Sn2Mn2S3Te (Pm)

This crystal was modelled from Pb2Cd2S3Te (Pm; itself made from CdS by substitution) by replacing Cd by Mn, then replacing Pb by Sn.

How was it computed?
r2SCAN: meta-GGA DFT (our DFT code), gave the structure
HSE06: hybrid DFT (our DFT code), relaxed for itself
PBEsol: plane-wave DFT (GPAW), relaxed for itself

Computing times, on virtual CPUs of a shared AMD EPYC server
Method | k-points | One run
r2SCAN (our DFT code) | 6×9×5 | 2.3 min on 2 CPUs
PBEsol (GPAW) | 6×9×5 | not given
HSE06 (our DFT code) | 6×9×5 | 1.8 min on 16 CPUs
HSEsol (our DFT code) | 3×4×2 | 1.7 min on 2 CPUs
PBEsol+DMFT (w2dynamics) | 8×6×4 | not given
One run is the wall time to compute the 8-atom cell from scratch, at fixed geometry with those k-points, plus any analysis of its bands, orbitals and charges, which differs between methods. Semilocal runs correct the energies, forces and stresses of HSEsol (our DFT code) for a coarse k-mesh, and a single run's time leaves them out. DMFT's k-points and times are for primitive cells, which can have fewer atoms, and one run covers its bands and all the iterations of its loop.

Spin-orbit coupling is left out of the properties listed below, though the crystal holds Te. The formation energy's elemental references include antiferromagnetic fcc Mn and the S8 molecule. Bulk Sn2Mn2S3Te was computed with one antiparallel order, which can lower its symmetry. At its relaxed geometry under PBEsol, the parallel order ends about 340 meV per magnetic atom higher, and no other order was tried.

Where are the atoms?
Monoclinic, Pm (No. 6), with a = 6.508 Å, b = 4.187 Å, c = 7.812 Å, β = 93.5°
S 1b (0.752, 1/2, 0.831), 1a (0.077, 0, 0.171), 1b (0.568, 1/2, 0.322)
Mn 1b (0.487, 1/2, 0.620), 1a (0.914, 0, 0.883)
Te 1a (0.237, 0, 0.677)
Sn 1a (0.474, 0, 0.108), 1b (0.000, 1/2, 0.388)

What is known of its stability?
At 0 K, the machine-learned potential MACE-MPA-0 finds no imaginary vibration in a supercell of 32 atoms.

What does the calculation predict?
Property | Method and value
Band gap (eV) | r2SCAN gives 0.96, HSE06 gives 1.55, PBEsol gives 0.19
Formation energy (eV/atom) | r2SCAN gives −0.610, HSE06 gives −0.619, PBEsol gives −0.321
Volume per atom (Å³) | r2SCAN gives 26.56, HSE06 gives 27.31, PBEsol gives 24.03
Harmonic-mean hole mass (m_e) | r2SCAN gives 0.54

In r2SCAN the gap is indirect; the valence edge is mainly Te p and S p. Dynamical mean-field theory (PBEsol+DMFT in w2dynamics; U = 6 eV and J = 0.76 eV on Mn d; a static U of 3 eV on S p and 2 eV on Te p) describes the paramagnet at 600 K. Such results depend on U and J, and a gap is typically 0.6 eV off. The paramagnet is an insulator, whose states are 23% Mn d just below the gap and 4% just above. It has a gap of about 1.4 eV and unscreened d moments of up to 4.7 μB.